Ca2GaTaO6 (I4/m)

This crystal was derived from Sr2GaTaO6 (I4/m) by replacing Sr by Ca.

The geometry is from PBEsol (VASP, 520 eV cutoff) under symmetry constraints. Values from the machine-learned potential SevenNet-0 and LDA (GPAW) follow a separate relaxation.

Computing times, on virtual CPUs of a shared Intel Xeon server
Method | k-points | One run
PBEsol (VASP) | 6×6×6 | not given
LDA (GPAW) | 6×6×6 | 4.3 min on 2 CPUs
MS2 (GPAW) | 6×6×6 | 10 min on 6 CPUs
SevenNet-0 | n/a | under 1 s on 1 CPU
One run is the wall time to compute the 10-atom cell from scratch, at fixed geometry with those k-points, plus any analysis of its bands, orbitals and charges, which differs between methods.

A machine-learned potential finds that this structure, once disturbed, distorts and gains at least 30 meV per atom. A static permittivity above about 25 can be sensitive to the pseudopotential for Ta. Programs then differ by 10 to 40%, and two that agree can share an error.

{"space_group": "I4/m (No. 87)", "abc_angstrom": [5.421, 5.421, 7.838], "angles": [90, 90, 90], "sites": [["O", "8h", 0.313, 0.1868, 0], ["O", "4e", 0, 0, 0.2489], ["Ga", "2a", 0, 0, 0], ["Ca", "4d", 0, 0.5, 0.25], ["Ta", "2b", 0, 0, 0.5]]}

Ca has 8 O at 2.43 to 2.71 Å; Ta has 6 O at 1.97 to 1.98 Å; Ga has 6 O at 1.95 to 1.98 Å.

Band gap (eV): PBEsol gives 4.32, LDA gives 4.40
Formation energy (eV/atom): PBEsol gives −2.859, SevenNet-0 gives −2.778
Volume per atom (Å³): PBEsol gives 11.52, SevenNet-0 gives 11.89, LDA gives 11.25
Mean static permittivity: PBEsol gives 36.9
Mean electronic permittivity: PBEsol gives 4.57

In PBEsol the gap is direct; the valence edge is mainly O p; the conduction edge is mainly Ta d and Ga s.

A sample of this composition has been made, with a cell that fits P21/c (Barnes et al., 2006).

At 0 K, PBEsol finds it unstable, with imaginary vibration at the zone centre (down to 129i cm⁻¹).